MgGeIn4O8 (F-43m)

MgGeIn4O8 was built from MgCdIn4O8 (F-43m; itself made from CdIn2O4 by substitution) by replacing Cd by Ge.

Method
Structure relaxed by PBEsol in the program Quantum ESPRESSO. Also run on that structure: the hybrid PBE0@PBE (GPAW). Relaxed separately: the machine-learned potential MACE-MPA-0.

Computing times, on virtual CPUs of a shared server
Method | k-points | One run
PBEsol (Quantum ESPRESSO) | 6×6×6 | 1.8 min on 6 CPUs
LAK (VASP) | 6×6×6 | not given
PBE0@PBE (GPAW) | 3×3×3 | not given
MACE-MPA-0 | n/a | under 1 s on 1 CPU
One run is the wall time to compute the 14-atom cell from scratch, at fixed geometry with those k-points, plus any analysis of its bands, orbitals and charges, which differs between methods.

The PBE0@PBE k-mesh misses a band edge, which was reached by a step of 0.17 eV along the PBEsol bands.

Structure
The crystal is cubic (F-43m). Its primitive cell in fractional coordinates:
a, b, c = 6.415, 6.415, 6.415 Å; α, β, γ = 60°, 60°, 60°
O 0.3644 0.3644 0.3644
O 0.8821 0.3537 0.8821
O 0.3537 0.8821 0.8821
O 0.8821 0.8821 0.3537
O 0.9069 0.3644 0.3644
O 0.3644 0.3644 0.9069
O 0.8821 0.8821 0.8821
O 0.3644 0.9069 0.3644
Mg 0.75 0.75 0.75
Ge 0.5 0.5 0.5
In 0.1242 0.6273 0.1242
In 0.1242 0.1242 0.1242
In 0.1242 0.1242 0.6273
In 0.6273 0.1242 0.1242

Mg has 4 O at 2.08 Å; In has 6 O at 2.18 to 2.20 Å; Ge has 4 O at 2.13 Å.

Stability
At 0 K, MACE-MPA-0 finds no imaginary vibration at the zone centre.

Properties
Property | PBEsol | PBE0@PBE | MACE-MPA-0
Band gap (eV) | 0.82 | 2.38 | n/a
Formation energy (eV/atom) | −1.680 | n/a | −1.721
Volume per atom (Å³) | 13.33 | n/a | 13.92
Bulk modulus (GPa) | n/a | n/a | 120

In PBEsol the gap is indirect; the valence edge is mainly O p and Ge s.